Crystal record: MnFeCo3Pt3 (Pmmm)

MnFeCo3Pt3 was built from MnFeCo3Ni3 (Pmmm; itself made from MnNi3 by substitution) by replacing Ni by Pt.

How was it computed?
VASP relaxed the cell in LDA, with PBE PAW potentials (Mn_pv, Fe, Co, Pt), a 500 eV cutoff, Gaussian smearing of 0.1 eV. That geometry also served for r2SCAN+rVV10 (VASP). A copy was also relaxed with the machine-learned potential PET-OMat-S.

Computing times, on virtual CPUs of a shared server
Method | k-points | One run
LDA (VASP) | 11×11×5 | 2.9 min on 8 CPUs
r2SCAN+rVV10 (VASP) | 11×11×5 | 8.8 min on 16 CPUs
PET-OMat-S | n/a | under 1 s on 1 CPU
One run is the wall time to compute the 8-atom cell from scratch, at fixed geometry with those k-points, plus any analysis of its bands, orbitals and charges, which differs between methods.

The density of states is a broadened average over interpolated bands, and can be 20% or more from the value at the Fermi level itself. The formation energy's elemental references include antiferromagnetic fcc Mn. The spins were started parallel, and another order may lie lower.

What does the calculation predict?
Property | LDA | PET-OMat-S | r2SCAN+rVV10
Formation energy (eV/atom) | −0.059 | −0.148 | n/a
Spin moment per atom (μB) | 1.04 | n/a | 1.61
Volume per atom (Å³) | 12.05 | 12.72 | n/a
Bulk modulus (GPa) | n/a | 103 | n/a
Density of states at E_F (states/eV per atom) | 1.49 | n/a | 0.73

It has no band gap in LDA. In Quantum ESPRESSO, LDA gives a spin moment per atom of 1.21 μB and a density of states at E_F of 1.35 states/eV per atom.

What is known of its stability?
At 0 K, PET-OMat-S finds no imaginary vibration in a supercell of 32 atoms.

Where are the atoms?
{"space_group": "Pmmm (No. 47)", "abc_angstrom": [3.617, 3.636, 7.332], "angles": [90, 90, 90], "sites": [["Mn", "1a", 0, 0, 0], ["Fe", "1c", 0, 0, 0.5], ["Co", "2r", 0, 0.5, 0.2366], ["Co", "1f", 0.5, 0.5, 0], ["Pt", "2s", 0.5, 0, 0.2376], ["Pt", "1h", 0.5, 0.5, 0.5]]}